Relaxed structures: InSb

The outermost plane of Sb on both faces of a (110) film of InSb was replaced by P, As or Bi. The film has 8 atoms in its cell. They relaxed, at the in-plane lattice that an earlier step gave it.

A (110) film of InSb, about 9 Å thick, relaxed in PBE (Quantum ESPRESSO):
8
Lattice="6.637 0 0 0 4.6931 0 0 0 20.0384" pbc="T T F"
Sb 5.005 0 6.191
In 3.644 2.347 7.092
In 6.455 0 8.679
Sb 1.488 2.347 8.949
Sb 4.806 0 11.09
In 3.137 2.347 11.359
In 0.325 0 12.947
Sb 1.687 2.347 13.847

A (110) film of InSb, about 9 Å thick, with P for the outermost Sb, relaxed in PBE (Quantum ESPRESSO):
8
Lattice="6.637 0 0 0 4.6931 0 0 0 20.6688" pbc="T T F"
P 4.926 0 6.915
In 3.791 2.347 7.509
In 6.41 0 9.025
Sb 1.466 2.347 9.188
Sb 4.784 0 11.48
In 3.091 2.347 11.644
In 0.472 0 13.16
P 1.608 2.347 13.754

A (110) film of InSb, about 9 Å thick, with As for the outermost Sb, relaxed in PBE (Quantum ESPRESSO):
8
Lattice="6.637 0 0 0 4.6931 0 0 0 20.6688" pbc="T T F"
As 4.962 0 6.763
In 3.743 2.347 7.471
In 6.418 0 9.022
Sb 1.469 2.347 9.211
Sb 4.788 0 11.458
In 3.099 2.347 11.647
In 0.425 0 13.198
As 1.644 2.347 13.906

A (110) film of InSb, about 9 Å thick, with Bi for the outermost Sb, relaxed in PBE (Quantum ESPRESSO):
8
Lattice="6.637 0 0 0 4.6931 0 0 0 20.6688" pbc="T T F"
Bi 5.031 0 6.392
In 3.61 2.347 7.391
In 6.461 0 8.983
Sb 1.491 2.347 9.285
Sb 4.809 0 11.384
In 3.143 2.347 11.686
In 0.291 0 13.278
Bi 1.712 2.347 14.277
